Relaxed structures: Ca4MgGa3

In Ca4MgGa3, one Ga atom in 12 (site 1 of 3) was replaced by Al, Ge or Hg. All runs used one cell of 32 atoms, in which the atoms and the lattice relaxed.

Ca4MgGa3 (P4/mmm), relaxed in r2SCAN:
{"group": "P4/mmm", "cell": {"a": 5.223, "c": 7.475}, "sites": [["Ca", "4i", 0, 0.5, 0.2601], ["Ga", "1b", 0, 0, 0.5], ["Ga", "1c", 0.5, 0.5, 0], ["Ga", "1d", 0.5, 0.5, 0.5], ["Mg", "1a", 0, 0, 0]]}

Ca4MgGa3 (P4/mmm), relaxed in PBEsol:
{"group": "P4/mmm", "cell": {"a": 5.175, "c": 7.38}, "sites": [["Ca", "4i", 0, 0.5, 0.2597], ["Ga", "1b", 0, 0, 0.5], ["Ga", "1c", 0.5, 0.5, 0], ["Ga", "1d", 0.5, 0.5, 0.5], ["Mg", "1a", 0, 0, 0]]}

Ca4MgGa3 (P4/mmm), relaxed in HISS:
{"group": "P4/mmm", "cell": {"a": 5.243, "c": 7.569}, "sites": [["Ca", "4i", 0, 0.5, 0.2587], ["Ga", "1b", 0, 0, 0.5], ["Ga", "1c", 0.5, 0.5, 0], ["Ga", "1d", 0.5, 0.5, 0.5], ["Mg", "1a", 0, 0, 0]]}

Ca4MgGa3 (P4/mmm), relaxed in HSE06:
{"group": "P4/mmm", "cell": {"a": 5.251, "c": 7.546}, "sites": [["Ca", "4i", 0, 0.5, 0.2584], ["Ga", "1b", 0, 0, 0.5], ["Ga", "1c", 0.5, 0.5, 0], ["Ga", "1d", 0.5, 0.5, 0.5], ["Mg", "1a", 0, 0, 0]]}

Al substituting for Ga (site 1 of 3) in Ca4MgGa3 (P4/mmm), 1 in 12, relaxed in r2SCAN:
{"group": "I4/mmm", "cell": {"a": 10.453, "c": 14.978}, "sites": [["Al", "2b", 0, 0, 0.5], ["Ca", "16n", 0, 0.2491, 0.1195], ["Ca", "16n", 0, 0.2525, 0.3788], ["Ga", "2a", 0, 0, 0], ["Ga", "4c", 0, 0.5, 0], ["Ga", "8f", 0.25, 0.25, 0.25], ["Ga", "8h", 0.2475, 0.2475, 0.5], ["Mg", "4d", 0, 0.5, 0.25], ["Mg", "4e", 0, 0, 0.2526]]}

Al substituting for Ga (site 1 of 3) in Ca4MgGa3 (P4/mmm), 1 in 12, relaxed in PBEsol:
{"group": "I4/mmm", "cell": {"a": 10.356, "c": 14.789}, "sites": [["Al", "2b", 0, 0, 0.5], ["Ca", "16n", 0, 0.2492, 0.1197], ["Ca", "16n", 0, 0.2524, 0.3787], ["Ga", "2a", 0, 0, 0], ["Ga", "4c", 0, 0.5, 0], ["Ga", "8f", 0.25, 0.25, 0.25], ["Ga", "8h", 0.2476, 0.2476, 0.5], ["Mg", "4d", 0, 0.5, 0.25], ["Mg", "4e", 0, 0, 0.2524]]}

Al substituting for Ga (site 1 of 3) in Ca4MgGa3 (P4/mmm), 1 in 12, relaxed in HISS:
{"group": "I4/mmm", "cell": {"a": 10.492, "c": 15.161}, "sites": [["Al", "2b", 0, 0, 0.5], ["Ca", "16n", 0, 0.2493, 0.1203], ["Ca", "16n", 0, 0.252, 0.3783], ["Ga", "2a", 0, 0, 0], ["Ga", "4c", 0, 0.5, 0], ["Ga", "8f", 0.25, 0.25, 0.25], ["Ga", "8h", 0.2478, 0.2478, 0.5], ["Mg", "4d", 0, 0.5, 0.25], ["Mg", "4e", 0, 0, 0.2522]]}

Al substituting for Ga (site 1 of 3) in Ca4MgGa3 (P4/mmm), 1 in 12, relaxed in HSE06:
{"group": "I4/mmm", "cell": {"a": 10.507, "c": 15.116}, "sites": [["Al", "2b", 0, 0, 0.5], ["Ca", "16n", 0, 0.2493, 0.1205], ["Ca", "16n", 0, 0.2519, 0.3783], ["Ga", "2a", 0, 0, 0], ["Ga", "4c", 0, 0.5, 0], ["Ga", "8f", 0.25, 0.25, 0.25], ["Ga", "8h", 0.248, 0.248, 0.5], ["Mg", "4d", 0, 0.5, 0.25], ["Mg", "4e", 0, 0, 0.252]]}

Ge substituting for Ga (site 1 of 3) in Ca4MgGa3 (P4/mmm), 1 in 12, relaxed in r2SCAN:
{"group": "I4/mmm", "cell": {"a": 10.495, "c": 14.763}, "sites": [["Ca", "16n", 0, 0.2483, 0.1185], ["Ca", "16n", 0, 0.2514, 0.3795], ["Ga", "2b", 0, 0, 0.5], ["Ga", "4c", 0, 0.5, 0], ["Ga", "8f", 0.25, 0.25, 0.25], ["Ga", "8h", 0.245, 0.245, 0.5], ["Ge", "2a", 0, 0, 0], ["Mg", "4d", 0, 0.5, 0.25], ["Mg", "4e", 0, 0, 0.2533]]}

Ge substituting for Ga (site 1 of 3) in Ca4MgGa3 (P4/mmm), 1 in 12, relaxed in PBEsol:
{"group": "I4/mmm", "cell": {"a": 10.393, "c": 14.595}, "sites": [["Ca", "16n", 0, 0.2485, 0.1188], ["Ca", "16n", 0, 0.2512, 0.3794], ["Ga", "2b", 0, 0, 0.5], ["Ga", "4c", 0, 0.5, 0], ["Ga", "8f", 0.25, 0.25, 0.25], ["Ga", "8h", 0.2457, 0.2457, 0.5], ["Ge", "2a", 0, 0, 0], ["Mg", "4d", 0, 0.5, 0.25], ["Mg", "4e", 0, 0, 0.2529]]}

Ge substituting for Ga (site 1 of 3) in Ca4MgGa3 (P4/mmm), 1 in 12, relaxed in HISS:
{"group": "I4/mmm", "cell": {"a": 10.562, "c": 14.857}, "sites": [["Ca", "16n", 0, 0.2481, 0.119], ["Ca", "16n", 0, 0.2516, 0.3786], ["Ga", "2b", 0, 0, 0.5], ["Ga", "4c", 0, 0.5, 0], ["Ga", "8f", 0.25, 0.25, 0.25], ["Ga", "8h", 0.2442, 0.2442, 0.5], ["Ge", "2a", 0, 0, 0], ["Mg", "4d", 0, 0.5, 0.25], ["Mg", "4e", 0, 0, 0.2538]]}

Ge substituting for Ga (site 1 of 3) in Ca4MgGa3 (P4/mmm), 1 in 12, relaxed in HSE06:
{"group": "I4/mmm", "cell": {"a": 10.564, "c": 14.852}, "sites": [["Ca", "16n", 0, 0.2482, 0.1192], ["Ca", "16n", 0, 0.2515, 0.3786], ["Ga", "2b", 0, 0, 0.5], ["Ga", "4c", 0, 0.5, 0], ["Ga", "8f", 0.25, 0.25, 0.25], ["Ga", "8h", 0.2447, 0.2447, 0.5], ["Ge", "2a", 0, 0, 0], ["Mg", "4d", 0, 0.5, 0.25], ["Mg", "4e", 0, 0, 0.2536]]}

Hg substituting for Ga (site 1 of 3) in Ca4MgGa3 (P4/mmm), 1 in 12, relaxed in r2SCAN:
{"group": "I4/mmm", "cell": {"a": 10.494, "c": 14.911}, "sites": [["Ca", "16n", 0, 0.2493, 0.1196], ["Ca", "16n", 0, 0.2514, 0.3798], ["Ga", "2a", 0, 0, 0], ["Ga", "4c", 0, 0.5, 0], ["Ga", "8f", 0.25, 0.25, 0.25], ["Ga", "8h", 0.2492, 0.2492, 0], ["Hg", "2b", 0, 0, 0.5], ["Mg", "4d", 0, 0.5, 0.25], ["Mg", "4e", 0, 0, 0.2512]]}

Hg substituting for Ga (site 1 of 3) in Ca4MgGa3 (P4/mmm), 1 in 12, relaxed in PBEsol:
{"group": "I4/mmm", "cell": {"a": 10.393, "c": 14.736}, "sites": [["Ca", "16n", 0, 0.2493, 0.1198], ["Ca", "16n", 0, 0.2514, 0.3795], ["Ga", "2a", 0, 0, 0], ["Ga", "4c", 0, 0.5, 0], ["Ga", "8f", 0.25, 0.25, 0.25], ["Ga", "8h", 0.2491, 0.2491, 0], ["Hg", "2b", 0, 0, 0.5], ["Mg", "4d", 0, 0.5, 0.25], ["Mg", "4e", 0, 0, 0.2511]]}

Hg substituting for Ga (site 1 of 3) in Ca4MgGa3 (P4/mmm), 1 in 12, relaxed in HISS:
{"group": "I4/mmm", "cell": {"a": 10.571, "c": 15.005}, "sites": [["Ca", "16n", 0, 0.2492, 0.1203], ["Ca", "16n", 0, 0.2515, 0.3792], ["Ga", "2a", 0, 0, 0], ["Ga", "4c", 0, 0.5, 0], ["Ga", "8f", 0.25, 0.25, 0.25], ["Ga", "8h", 0.249, 0.249, 0], ["Hg", "2b", 0, 0, 0.5], ["Mg", "4d", 0, 0.5, 0.25], ["Mg", "4e", 0, 0, 0.2516]]}

Hg substituting for Ga (site 1 of 3) in Ca4MgGa3 (P4/mmm), 1 in 12, relaxed in HSE06:
{"group": "I4/mmm", "cell": {"a": 10.574, "c": 14.991}, "sites": [["Ca", "16n", 0, 0.2492, 0.1204], ["Ca", "16n", 0, 0.2514, 0.3791], ["Ga", "2a", 0, 0, 0], ["Ga", "4c", 0, 0.5, 0], ["Ga", "8f", 0.25, 0.25, 0.25], ["Ga", "8h", 0.249, 0.249, 0], ["Hg", "2b", 0, 0, 0.5], ["Mg", "4d", 0, 0.5, 0.25], ["Mg", "4e", 0, 0, 0.2515]]}
